Crystal record: Cu2CoSiO4 (I-42m)

This crystal was built from Cu2CoSiS4 (I-42m) by replacing S by O.

How was it computed?
Structure relaxed by PBE in the program VASP.

Computing times, on virtual CPUs of a shared server
Method | k-points | One run
PBE (VASP) | 12×12×12 | 3.7 min on 8 CPUs
One run is the wall time to compute the 8-atom cell from scratch, at fixed geometry with those k-points, plus any analysis of its bands, orbitals and charges, which differs between methods.

A machine-learned potential finds that this structure, once disturbed, distorts and gains at least 11 meV per atom. The density of states is a broadened average over interpolated bands, and can be 20% or more from the value at the Fermi level itself. The orbitals' densities at the program's own Fermi level add up to more than the PBE density of states. Two such values in three are over 10% too low, and some by half. PBE often misses the gap of magnetic compounds like this one. Bulk Cu2CoSiO4 was computed with parallel spins. At its relaxed geometry under PBE, one antiparallel start ends within 15 meV per magnetic atom, so the true order is left open.

Where are the atoms?
Tetragonal, I-42m (No. 121), with a = 4.438 Å, c = 9.256 Å
Si 2b (0, 0, 1/2)
O 8i (0.217, 0.217, 0.398)
Co 2a (0, 0, 0)
Cu 4d (0, 1/2, 1/4)

What does the calculation predict?
Property | PBE
Formation energy (eV/atom) | −1.227
Spin moment per atom (μB) | 0.38
Volume per atom (Å³) | 11.39
Density of states at E_F (states/eV per atom) | 0.15

It has no band gap in PBE, and the states at the Fermi level are mainly Co d and Cu d.